Relaxed structures: BiSe2

The crystal structure of BiSe2 was changed from C2/m to pyrite, trigonal prismatic (2H) or octahedral (1T). The composition was held, and the atoms and the lattice relaxed within each structure's symmetry.

BiSe2 (C2/m), relaxed in PBE+D3(BJ) (GPAW):
{"group": "C2/m", "cell": {"a": 16.713, "b": 4.129, "c": 11.796, "beta": 128.08}, "sites": [["Bi", "4i", 0.1041, 0.5, 0.3795], ["Bi", "4i", 0.2034, 0.5, 0.1045], ["Se", "4i", 0.0372, 0, 0.9396], ["Se", "4i", 0.0847, 0, 0.5393], ["Se", "4i", 0.151, 0.5, 0.8312], ["Se", "4i", 0.2131, 0, 0.3427]]}

BiSe2 (Pa-3), unstable to distortion according to a learned potential, relaxed in PBE+D3(BJ) (GPAW):
{"group": "Pa-3", "cell": {"a": 6.993}, "sites": [["Bi", "4a", 0, 0, 0], ["Se", "8c", 0.1187, 0.6187, 0.8813]]}

BiSe2 (P63/mmc), unstable to distortion according to a learned potential, relaxed in PBE+D3(BJ) (GPAW):
{"group": "P6_3/mmc", "cell": {"a": 3.992, "c": 11.642}, "sites": [["Bi", "2c", "1/3", "2/3", 0.25], ["Se", "4f", "1/3", "2/3", 0.5944]]}
